Crystal record: Ca3Sn5 (Cmcm)

This crystal was built from Sr3Sn5 (Cmcm) by replacing Sr by Ca.

Our DFT code relaxed the cell in r2SCAN, with our DFT code's soft PAW datasets, plane waves to 500 eV, Gaussian smearing of 0.1 eV. A copy was also relaxed with the hybrid HSE06 (our DFT code) and PBEsol (our DFT code).

Computing times, on virtual CPUs of a shared AMD EPYC server
Method | k-points | One run
r2SCAN (our DFT code) | 5×5×3 | 1.9 min on 1 CPU
PBEsol (our DFT code) | 5×5×3 | 63 s on 1 CPU
LAK (VASP) | 5×5×3 | not given
SCAN+rVV10 (VASP) | 5×5×3 | not given
HSE06 (our DFT code) | 5×5×3 | 3.1 min on 8 CPUs
HISS (our DFT code) | 5×5×3 | 1.9 min on 12 CPUs
One run is the wall time to compute the 16-atom cell from scratch, at fixed geometry with those k-points, plus any analysis of its bands, orbitals and charges, which differs between methods.

HSE06 tends to make a metal's bands too wide and its moments too large, so a GGA is often nearer to measurement. The density of states is a broadened average over interpolated bands, and can be 20% or more from the value at the Fermi level itself.

The crystal is orthorhombic (Cmcm). Its primitive cell in extended XYZ format, in Å:
16
Lattice="5.162 -4.1575 0 5.162 4.1575 0 0 0 10.5478" pbc="T T T"
Ca 5.162 -2.991 2.637
Ca 5.162 2.991 7.911
Ca 3.07 0 0
Ca 7.254 0 0
Ca 7.254 0 5.274
Ca 3.07 0 5.274
Sn 5.162 0.271 2.637
Sn 5.162 -0.271 7.911
Sn 5.162 -2.589 5.779
Sn 5.162 2.589 4.769
Sn 5.162 2.589 0.505
Sn 5.162 -2.589 10.043
Sn 7.299 2.408 2.637
Sn 3.025 -2.408 7.911
Sn 7.299 -2.408 7.911
Sn 3.025 2.408 2.637

At 0 K, PBEsol finds no imaginary vibration at the zone centre.

Property | Method and value
Formation energy (eV/atom) | r2SCAN gives −0.553, HSE06 gives −0.502, PBEsol gives −0.588
Volume per atom (Å³) | r2SCAN gives 28.30, HSE06 gives 28.45, PBEsol gives 27.14
Bulk modulus (GPa) | r2SCAN gives 40, PBEsol gives 41
Density of states within 0.4 eV of E_F (states/eV per atom) | r2SCAN gives 0.36, HSE06 gives 0.33, PBEsol gives 0.40
Shear modulus (GPa) | r2SCAN gives 20, PBEsol gives 20

It has no band gap in r2SCAN. It has none in HSE06 or HISS either.